Computed properties of K2HgSnS2Te2 (Fmm2)

K2HgSnS2Te2 was built from Ag2HgSnS2Te2 (Fmm2) by replacing Ag by K.

How was it computed?
Structure relaxed by r2SCAN in the program VASP. Also run on that structure: the hybrid HSE06 (VASP). Relaxed separately: PBEsol (VASP).

Computing times, on virtual CPUs of a shared Intel Xeon server
Method | k-points | One run
r2SCAN (VASP) | 7×7×7 | not given
r2SCAN (GPAW) | 7×7×7 | 9.7 min on 8 CPUs
PBEsol (VASP) | 7×7×7 | not given
TASK (VASP) | 7×7×7 | not given
HSE06 (VASP) | 4×4×4 | not given
One run is the wall time to compute the 8-atom cell from scratch, at fixed geometry with those k-points, plus any analysis of its bands, orbitals and charges, which differs between methods.

The cell's proportions changed by 29% as it relaxed. A machine-learned potential finds that this structure, once disturbed, distorts and gains at least 50 meV per atom. Spin-orbit coupling is left out of the properties listed below, though the crystal holds Hg and Te. The formation energy's elemental references include the S8 molecule. The density of states is a broadened average over interpolated bands, and can be 20% or more from the value at the Fermi level itself.

Where are the atoms?
The crystal is orthorhombic (Fmm2). Its primitive cell in JSON:
{"lattice_angstrom": [[0.0, 4.5546, 7.8178], [4.2218, 0.0, 7.8178], [4.2218, 4.5546, 0.0]], "species": ["S", "S", "K", "K", "Sn", "Te", "Te", "Hg"], "fractional": [[0.6056, 0.1382, 0.3944], [0.1382, 0.6056, 0.8618], [0.5017, 0.5017, 0.9983], [0.0017, 0.0017, 0.4983], [0.2822, 0.2822, 0.7178], [0.4149, 0.9354, 0.0646], [0.9354, 0.4149, 0.5851], [0.7725, 0.7725, 0.2275]]}

What does the calculation predict?
Property | r2SCAN | HSE06 | PBEsol
Band gap (eV) | 0.14 | 0.64 | 0.00
Formation energy (eV/atom) | −0.649 | n/a | −0.514
Volume per atom (Å³) | 37.58 | n/a | 36.48
Density of states at E_F (states/eV per atom) | n/a | n/a | 0.12

What is known of its stability?
At 0 K, the machine-learned potential PET-MAD-S 1.6 finds a vibration that is very soft or unstable.